Relaxed structures: Hf2S

In Hf2S, one Hf atom in 16 was replaced by Co, Ga or Ir. All runs used one cell of 24 atoms, in which the atoms and the lattice relaxed.

Co substituting for Hf in Hf2S (P63/mmc), 1 in 16, spin-polarized, relaxed in r2SCAN:
{"group": "P3m1", "cell": {"a": 6.73, "c": 11.787}, "sites": [["Co", "1a", 0, 0, 0.0527], ["Hf", "1a", 0, 0, 0.3994], ["Hf", "1c", "2/3", "1/3", 0.6023], ["Hf", "1c", "2/3", "1/3", 0.9006], ["Hf", "3d", 0.1652, 0.3304, 0.9034], ["Hf", "3d", 0.1667, 0.3333, 0.6008], ["Hf", "3d", 0.5016, 0.0032, 0.4019], ["Hf", "3d", 0.5032, 0.0065, 0.1016], ["S", "1b", "1/3", "2/3", 0.2493], ["S", "1b", "1/3", "2/3", 0.7507], ["S", "3d", 0.3323, 0.1661, 0.7516], ["S", "3d", 0.3354, 0.1677, 0.2558]]}

Co substituting for Hf in Hf2S (P63/mmc), 1 in 16, spin-polarized, relaxed in PBEsol:
{"group": "P3m1", "cell": {"a": 6.649, "c": 11.687}, "sites": [["Co", "1a", 0, 0, 0.0521], ["Hf", "1a", 0, 0, 0.3995], ["Hf", "1c", "2/3", "1/3", 0.603], ["Hf", "1c", "2/3", "1/3", 0.8995], ["Hf", "3d", 0.1637, 0.3275, 0.9043], ["Hf", "3d", 0.1671, 0.3342, 0.602], ["Hf", "3d", 0.5014, 0.0028, 0.4002], ["Hf", "3d", 0.5043, 0.0085, 0.1027], ["S", "1b", "1/3", "2/3", 0.2486], ["S", "1b", "1/3", "2/3", 0.7523], ["S", "3d", 0.3323, 0.1661, 0.7518], ["S", "3d", 0.333, 0.1665, 0.2541]]}

Ga substituting for Hf in Hf2S (P63/mmc), 1 in 16, relaxed in r2SCAN:
{"group": "P3m1", "cell": {"a": 6.735, "c": 11.804}, "sites": [["Ga", "1a", 0, 0, 0.0616], ["Hf", "1a", 0, 0, 0.4003], ["Hf", "1c", "2/3", "1/3", 0.6019], ["Hf", "1c", "2/3", "1/3", 0.9003], ["Hf", "3d", 0.166, 0.332, 0.6009], ["Hf", "3d", 0.1698, 0.3396, 0.899], ["Hf", "3d", 0.5009, 0.0018, 0.4019], ["Hf", "3d", 0.5028, 0.0057, 0.1022], ["S", "1b", "1/3", "2/3", 0.2491], ["S", "1b", "1/3", "2/3", 0.7488], ["S", "3d", 0.3323, 0.1662, 0.7522], ["S", "3d", 0.3362, 0.1681, 0.2566]]}

Ga substituting for Hf in Hf2S (P63/mmc), 1 in 16, relaxed in PBEsol:
{"group": "P3m1", "cell": {"a": 6.661, "c": 11.72}, "sites": [["Ga", "1a", 0, 0, 0.066], ["Hf", "1a", 0, 0, 0.4001], ["Hf", "1c", "2/3", "1/3", 0.6028], ["Hf", "1c", "2/3", "1/3", 0.8986], ["Hf", "3d", 0.166, 0.3321, 0.602], ["Hf", "3d", 0.1694, 0.3389, 0.8983], ["Hf", "3d", 0.5007, 0.0014, 0.4004], ["Hf", "3d", 0.503, 0.0061, 0.1029], ["S", "1b", "1/3", "2/3", 0.2492], ["S", "1b", "1/3", "2/3", 0.7487], ["S", "3d", 0.332, 0.166, 0.7521], ["S", "3d", 0.335, 0.1675, 0.2557]]}

Ir substituting for Hf in Hf2S (P63/mmc), 1 in 16, relaxed in r2SCAN:
{"group": "P3m1", "cell": {"a": 6.747, "c": 11.776}, "sites": [["Hf", "1a", 0, 0, 0.3995], ["Hf", "1c", "2/3", "1/3", 0.6018], ["Hf", "1c", "2/3", "1/3", 0.9007], ["Hf", "3d", 0.1663, 0.3325, 0.6005], ["Hf", "3d", 0.1664, 0.3328, 0.9047], ["Hf", "3d", 0.5008, 0.0017, 0.4016], ["Hf", "3d", 0.5048, 0.0096, 0.1029], ["Ir", "1a", 0, 0, 0.0467], ["S", "1b", "1/3", "2/3", 0.2478], ["S", "1b", "1/3", "2/3", 0.7491], ["S", "3d", 0.3334, 0.1667, 0.7516], ["S", "3d", 0.3372, 0.1686, 0.2568]]}

Ir substituting for Hf in Hf2S (P63/mmc), 1 in 16, relaxed in PBEsol:
{"group": "P3m1", "cell": {"a": 6.655, "c": 11.716}, "sites": [["Hf", "1a", 0, 0, 0.3993], ["Hf", "1c", "2/3", "1/3", 0.6026], ["Hf", "1c", "2/3", "1/3", 0.8989], ["Hf", "3d", 0.1655, 0.331, 0.9034], ["Hf", "3d", 0.1665, 0.333, 0.6015], ["Hf", "3d", 0.5006, 0.0013, 0.4003], ["Hf", "3d", 0.5052, 0.0104, 0.1039], ["Ir", "1a", 0, 0, 0.0521], ["S", "1b", "1/3", "2/3", 0.2478], ["S", "1b", "1/3", "2/3", 0.75], ["S", "3d", 0.3332, 0.1666, 0.7514], ["S", "3d", 0.3361, 0.1681, 0.2558]]}
